Relaxed structures: HfZrN2

In HfZrN2, one Hf atom in 8 was replaced by Na, Mo or Ta. All runs used one cell of 32 atoms, in which the atoms and the lattice relaxed.

Na substituting for Hf in HfZrN2 (P4/mmm), 1 in 8, relaxed in PBE (VASP):
{"group": "I4/mmm", "cell": {"a": 9.137, "c": 9.14}, "sites": [["Hf", "2b", 0, 0, 0.5], ["Hf", "4c", 0, 0.5, 0], ["Hf", "8h", 0.2485, 0.2485, 0], ["N", "4d", 0, 0.5, 0.25], ["N", "4e", 0, 0, 0.2578], ["N", "8f", 0.25, 0.25, 0.25], ["N", "8i", 0, 0.257, 0], ["N", "8j", 0, 0.25, 0.5], ["Na", "2a", 0, 0, 0], ["Zr", "16n", 0, 0.2489, 0.249]]}

Mo substituting for Hf in HfZrN2 (P4/mmm), 1 in 8, relaxed in PBE (VASP):
{"group": "I4/mmm", "cell": {"a": 9.109, "c": 9.108}, "sites": [["Hf", "2a", 0, 0, 0], ["Hf", "4c", 0, 0.5, 0], ["Hf", "8h", 0.2481, 0.2481, 0.5], ["Mo", "2b", 0, 0, 0.5], ["N", "4d", 0, 0.5, 0.25], ["N", "4e", 0, 0, 0.245], ["N", "8f", 0.25, 0.25, 0.25], ["N", "8i", 0, 0.2499, 0], ["N", "8j", 0, 0.2547, 0.5], ["Zr", "16n", 0, 0.2484, 0.2514]]}
